Crystal record: W3HfS8 (P-6m2)

This crystal was derived from W3MoS8 (P-6m2; itself made from WS2 by substitution) by replacing Mo by Hf.

Method
GPAW relaxed the cell in PBE+D3(BJ), with GPAW's PBE PAW data sets, plane waves to 500 eV, Gaussian smearing of 0.1 eV, D3(BJ) dispersion.

Computing times, on virtual CPUs of a shared server
Method | k-points | One run
PBE+D3(BJ) (GPAW) | 12×12×2 | 1.8 min on 6 CPUs
r2SCAN+rVV10 (VASP) | 12×12×2 | not given
One run is the wall time to compute the 12-atom cell from scratch, at fixed geometry with those k-points, plus any analysis of its bands, orbitals and charges, which differs between methods.

The density of states is a broadened average over interpolated bands, and can be 20% or more from the value at the Fermi level itself. The formation energy's elemental references include the S8 molecule.

Structure
{"space_group": "P-6m2 (No. 187)", "abc_angstrom": [3.236, 3.236, 24.185], "angles": [90, 90, 120], "sites": [["S", "2h", 0.3333, 0.6667, 0.0681], ["S", "2i", 0.6667, 0.3333, 0.3158], ["S", "2i", 0.6667, 0.3333, 0.188], ["S", "2h", 0.3333, 0.6667, 0.4361], ["Hf", "1e", 0.6667, 0.3333, 0], ["W", "2h", 0.3333, 0.6667, 0.2519], ["W", "1f", 0.6667, 0.3333, 0.5]]}

Properties
Method | Formation energy (eV/atom) | Volume per atom (Å³) | Density of states within 0.4 eV of E_F (states/eV per atom)
PBE+D3(BJ) | −1.033 | 18.27 | 0.11

It has no band gap in PBE+D3(BJ), and the states at the Fermi level are mainly Hf d, W d and S p.